Relaxed structures: Ti2TaMo3

One point defect at a time was put into Ti2TaMo3: Mo vacancy (next to 3 Mo, 3 Ta and 2 Ti); Ti-on-Ta antisite. The perfect cell has 36 atoms. Its lattice was held, and the atoms relaxed.

A neutral Mo vacancy (next to 3 Mo, 3 Ta and 2 Ti) in Ti2TaMo3 (P3m1), 36-atom cell, relaxed in r2SCAN:
{"group": "P31m", "cell": {"a": 7.924, "c": 10.689}, "sites": [["Mo", "1a", 0, 0, 0.2472], ["Mo", "2b", "1/3", "2/3", 0.2487], ["Mo", "2b", "1/3", "2/3", 0.7488], ["Mo", "3c", 0, 0.3297, 0.4225], ["Mo", "3c", 0, 0.3334, 0.9204], ["Mo", "3c", 0, 0.6636, 0.8315], ["Mo", "3c", 0, 0.6667, 0.3334], ["Ta", "3c", 0, 0.3195, 0.6749], ["Ta", "3c", 0, 0.3324, 0.1672], ["Ti", "1a", 0, 0, 0.5051], ["Ti", "1a", 0, 0, 0.977], ["Ti", "2b", "1/3", "2/3", 0.5002], ["Ti", "2b", "1/3", "2/3", 0.9964], ["Ti", "3c", 0, 0.6562, 0.5797], ["Ti", "3c", 0, 0.6684, 0.0817]]}

A neutral Mo vacancy (next to 3 Mo, 3 Ta and 2 Ti) in Ti2TaMo3 (P3m1), 36-atom cell, relaxed in PBEsol:
{"group": "P31m", "cell": {"a": 7.847, "c": 10.64}, "sites": [["Mo", "1a", 0, 0, 0.2477], ["Mo", "2b", "1/3", "2/3", 0.2494], ["Mo", "2b", "1/3", "2/3", 0.7493], ["Mo", "3c", 0, 0.3301, 0.4217], ["Mo", "3c", 0, 0.3336, 0.9198], ["Mo", "3c", 0, 0.6633, 0.8321], ["Mo", "3c", 0, 0.6664, 0.334], ["Ta", "3c", 0, 0.3189, 0.6741], ["Ta", "3c", 0, 0.3319, 0.1669], ["Ti", "1a", 0, 0, 0.5041], ["Ti", "1a", 0, 0, 0.9764], ["Ti", "2b", "1/3", "2/3", 0.5009], ["Ti", "2b", "1/3", "2/3", 0.9964], ["Ti", "3c", 0, 0.6565, 0.5803], ["Ti", "3c", 0, 0.6679, 0.0816]]}

A neutral Ti-on-Ta antisite in Ti2TaMo3 (P3m1), 36-atom cell, relaxed in r2SCAN:
{"group": "P31m", "cell": {"a": 7.924, "c": 10.689}, "sites": [["Mo", "1a", 0, 0, 0.4197], ["Mo", "1a", 0, 0, 0.9183], ["Mo", "2b", "1/3", "2/3", 0.4194], ["Mo", "2b", "1/3", "2/3", 0.9195], ["Mo", "3c", 0, 0.3312, 0.8339], ["Mo", "3c", 0, 0.3327, 0.3346], ["Mo", "3c", 0, 0.666, 0.7477], ["Mo", "3c", 0, 0.6665, 0.248], ["Ta", "1a", 0, 0, 0.1671], ["Ta", "2b", "1/3", "2/3", 0.1675], ["Ta", "2b", "1/3", "2/3", 0.6677], ["Ti", "1a", 0, 0, 0.6691], ["Ti", "3c", 0, 0.332, 0.5843], ["Ti", "3c", 0, 0.3334, 0.0828], ["Ti", "3c", 0, 0.6668, 0.9966], ["Ti", "3c", 0, 0.6673, 0.498]]}

A neutral Ti-on-Ta antisite in Ti2TaMo3 (P3m1), 36-atom cell, relaxed in PBEsol:
{"group": "P31m", "cell": {"a": 7.847, "c": 10.64}, "sites": [["Mo", "1a", 0, 0, 0.4195], ["Mo", "1a", 0, 0, 0.9176], ["Mo", "2b", "1/3", "2/3", 0.4189], ["Mo", "2b", "1/3", "2/3", 0.9188], ["Mo", "3c", 0, 0.3313, 0.834], ["Mo", "3c", 0, 0.3327, 0.3349], ["Mo", "3c", 0, 0.6664, 0.7483], ["Mo", "3c", 0, 0.6666, 0.2486], ["Ta", "1a", 0, 0, 0.1669], ["Ta", "2b", "1/3", "2/3", 0.1672], ["Ta", "2b", "1/3", "2/3", 0.6674], ["Ti", "1a", 0, 0, 0.6687], ["Ti", "3c", 0, 0.3321, 0.5841], ["Ti", "3c", 0, 0.3334, 0.0827], ["Ti", "3c", 0, 0.6668, 0.9967], ["Ti", "3c", 0, 0.6676, 0.4981]]}
